Relaxed structures: TlInTiF6

Films of TlInTiF6 with (010) faces were cut to different thicknesses. Each has the bulk's composition, and bare surfaces. Indices refer to the conventional cell of the ordered crystal (Cm). The in-plane lattice was held at the bulk's, and all atoms relaxed.

TlInTiF6 (Cm), relaxed in HSE06:
{"group": "Cm", "cell": {"a": 9.919, "b": 6.425, "c": 5.162, "beta": 95.45}, "sites": [["F", "2a", 0.0239, 0.5, 0.0292], ["F", "2a", 0.281, 0.5, 0.6058], ["F", "4b", 0.0467, 0.298, 0.4723], ["F", "4b", 0.2483, 0.2903, 0.1698], ["In", "2a", 0.3487, 0, 0.633], ["Ti", "2a", 0.1548, 0.5, 0.3208], ["Tl", "2a", 0.4939, 0.5, 0.0262]]}

The (010) surface of TlInTiF6 (Cm), 6.0 Å film, relaxed in r2SCAN:
18
Lattice="4.9326 0.0025 0 -0.3953 9.6646 0 0 0 18.742" pbc="T T F"
F 2.205 8.717 6.779
In 1.458 1.133 7.199
F 3.652 6.655 7.649
Tl 0.72 4.908 7.694
F 4.456 9.282 8.081
Ti 2.954 8.158 8.415
F 3.804 3.083 8.607
F 1.386 7.301 8.908
F 2.506 0.139 9.035
F 2.309 4.971 9.707
F 1.584 2.469 9.834
F 3.607 7.915 10.135
Ti 3.151 3.326 10.327
F 4.654 4.45 10.661
Tl 0.918 0.076 11.048
F 3.85 1.823 11.093
In 1.261 5.966 11.543
F 2.402 3.885 11.963

The (010) surface of TlInTiF6 (Cm), 6.0 Å film, relaxed in PBEsol:
18
Lattice="4.9661 0 0 -0.403 9.7137 0 0 0 18.742" pbc="T T F"
F 2.32 9.078 6.857
F 3.769 6.899 7.359
In 1.548 1.348 7.625
Tl 0.381 4.811 7.71
Ti 2.993 8.204 8.357
F 4.49 9.386 8.366
F 1.442 7.217 8.628
F 3.808 2.731 8.719
F 2.119 9.654 9.328
F 2.321 4.797 9.414
F 3.607 7.588 10.023
F 1.644 2.36 10.114
Ti 3.194 3.347 10.385
F 4.691 4.529 10.376
Tl 0.18 9.668 11.032
In 1.347 6.205 11.117
F 3.97 2.042 11.383
F 2.521 4.221 11.885

The (010) surface of TlInTiF6 (Cm), 6.0 Å film, relaxed in HSE06:
18
Lattice="5.1509 -0.1266 0 -0.6658 9.8846 0 0 0 18.742" pbc="T T F"
F 2.189 8.91 6.812
In 1.61 1.079 7.278
F 3.66 6.854 7.621
Tl 0.436 5.069 7.676
F 4.374 9.422 8.253
Ti 2.873 8.274 8.44
F 3.801 2.977 8.588
F 1.326 7.318 8.797
F 2.605 -0.061 9.133
F 2.272 4.881 9.609
F 1.659 2.376 9.945
F 3.468 7.919 10.154
Ti 3.205 3.332 10.302
F 4.706 4.48 10.489
Tl 0.769 0.127 11.066
F 3.993 1.912 11.121
In 1.277 6.021 11.464
F 2.522 3.968 11.93

The (010) surface of TlInTiF6 (Cm), 9.1 Å film, relaxed in r2SCAN:
27
Lattice="4.9326 0.0025 0 -0.3953 9.6646 0 0 0 21.7614" pbc="T T F"
F 2.219 9.221 6.472
F 3.881 7.05 6.594
In 1.589 1.357 7.665
Ti 3.032 8.14 7.742
F 1.593 7.003 7.923
F 4.474 9.381 7.87
Tl -0.035 4.902 8.103
F 2.15 9.353 9.033
F 3.77 7.258 9.27
F 3.948 2.379 9.527
F 2.324 4.481 9.567
F 1.68 2.197 10.881
Ti 3.122 3.332 10.881
F 4.546 4.591 10.881
In 1.795 6.655 10.881
Tl 4.533 9.638 10.881
F 3.948 2.379 12.235
F 2.324 4.481 12.195
F 3.77 7.258 12.491
F 2.15 9.353 12.728
Tl -0.035 4.902 13.658
F 1.593 7.003 13.839
F 4.474 9.381 13.892
Ti 3.032 8.14 14.019
In 1.589 1.357 14.097
F 3.881 7.05 15.168
F 2.219 9.221 15.289

The (010) surface of TlInTiF6 (Cm), 9.1 Å film, relaxed in PBEsol:
27
Lattice="4.9661 0 0 -0.403 9.7137 0 0 0 21.7614" pbc="T T F"
F 2.241 9.293 6.547
F 3.901 7.097 6.63
In 1.611 1.378 7.846
Ti 3.051 8.186 7.778
F 4.486 9.418 7.94
F 1.618 7.04 7.956
Tl -0.033 4.986 8.179
F 2.176 9.338 9.135
F 3.802 7.277 9.306
F 3.958 2.384 9.526
F 2.332 4.467 9.558
F 1.698 2.187 10.881
Ti 3.128 3.346 10.881
F 4.555 4.598 10.881
In 1.831 6.736 10.881
Tl 4.482 9.677 10.881
F 3.958 2.384 12.235
F 2.332 4.467 12.203
F 3.802 7.277 12.456
F 2.176 9.338 12.626
Tl -0.033 4.986 13.582
F 1.618 7.04 13.806
F 4.486 9.418 13.822
In 1.611 1.378 13.915
Ti 3.051 8.186 13.984
F 3.901 7.097 15.132
F 2.241 9.293 15.214

The (010) surface of TlInTiF6 (Cm), 9.1 Å film, relaxed in HSE06:
27
Lattice="5.1509 -0.1266 0 -0.6658 9.8846 0 0 0 21.7614" pbc="T T F"
F 2.229 9.2 6.301
F 3.868 7.03 6.548
In 1.779 1.16 7.366
Ti 3.028 8.184 7.636
F 4.479 9.408 7.689
F 1.573 7.078 7.839
Tl -0.166 5.043 8.079
F 2.134 9.459 8.834
F 3.743 7.388 9.194
F 3.882 2.486 9.548
F 2.178 4.516 9.566
Tl 4.851 0.171 10.881
F 1.626 2.224 10.881
Ti 3.006 3.432 10.881
F 4.404 4.705 10.881
In 1.764 6.85 10.881
F 3.882 2.486 12.214
F 2.178 4.516 12.195
F 3.743 7.388 12.567
F 2.134 9.459 12.927
Tl -0.166 5.043 13.683
F 1.573 7.078 13.922
Ti 3.028 8.184 14.125
F 4.479 9.408 14.073
In 1.779 1.16 14.396
F 3.868 7.03 15.213
F 2.229 9.2 15.46

The (010) surface of TlInTiF6 (Cm), 12.1 Å film, relaxed in r2SCAN:
36
Lattice="4.9326 0.0025 0 -0.3953 9.6646 0 0 0 24.7809" pbc="T T F"
F 2.191 9.21 6.544
F 3.817 7.049 6.666
In 1.552 1.374 7.689
Ti 2.998 8.152 7.84
Tl -0.017 4.906 7.943
F 4.452 9.376 7.944
F 1.544 7.021 8.03
F 2.121 9.377 9.1
F 3.744 7.261 9.343
F 4.016 2.377 9.382
F 2.377 4.507 9.459
F 1.745 2.198 10.685
Ti 3.196 3.333 10.732
F 4.633 4.56 10.734
In 1.663 6.51 10.894
Tl -0.299 9.588 10.941
F 3.966 2.345 12.109
F 2.387 4.441 12.071
F 3.768 7.178 12.671
F 2.189 9.273 12.71
Tl -0.102 4.756 13.84
In 1.86 1.678 13.886
Ti 2.998 8.165 14.049
F 4.435 9.393 14.047
F 1.548 7.03 14.096
F 2.179 9.34 15.322
F 3.942 2.429 15.437
F 3.819 7.209 15.399
F 2.319 4.545 15.681
Tl 0.18 0.073 16.838
F 1.741 2.189 16.751
F 4.65 4.544 16.837
Ti 3.196 3.32 16.941
In 1.355 6.207 17.091
F 4.015 2.216 18.115
F 2.389 4.378 18.237

The (010) surface of TlInTiF6 (Cm), 12.1 Å film, relaxed in PBEsol:
36
Lattice="4.9661 0 0 -0.403 9.7137 0 0 0 24.7809" pbc="T T F"
F 2.238 9.291 6.655
F 3.836 7.103 6.771
In 1.556 1.425 7.885
Ti 3.02 8.226 7.934
Tl -0.027 5.006 8.046
F 1.568 7.08 8.128
F 4.483 9.409 8.082
F 2.148 9.392 9.237
F 4.007 2.416 9.34
F 2.382 4.523 9.469
F 3.761 7.291 9.452
F 1.735 2.191 10.631
Ti 3.191 3.329 10.725
F 4.619 4.552 10.776
In 1.76 6.589 10.893
Tl -0.273 9.601 11.044
F 3.963 2.29 12.071
F 2.377 4.373 12.097
F 3.761 7.147 12.71
F 2.176 9.23 12.684
Tl -0.072 4.744 13.737
In 1.962 1.732 13.888
F 4.417 9.409 14.004
F 1.533 7.048 14.15
Ti 2.989 8.186 14.056
F 3.962 2.434 15.329
F 2.181 9.38 15.312
F 3.806 7.273 15.441
F 2.349 4.536 15.544
Tl 0.175 0.149 16.735
F 1.77 2.223 16.652
F 4.685 4.552 16.699
Ti 3.221 3.369 16.846
In 1.355 6.282 16.896
F 4.038 2.246 18.01
F 2.44 4.434 18.126
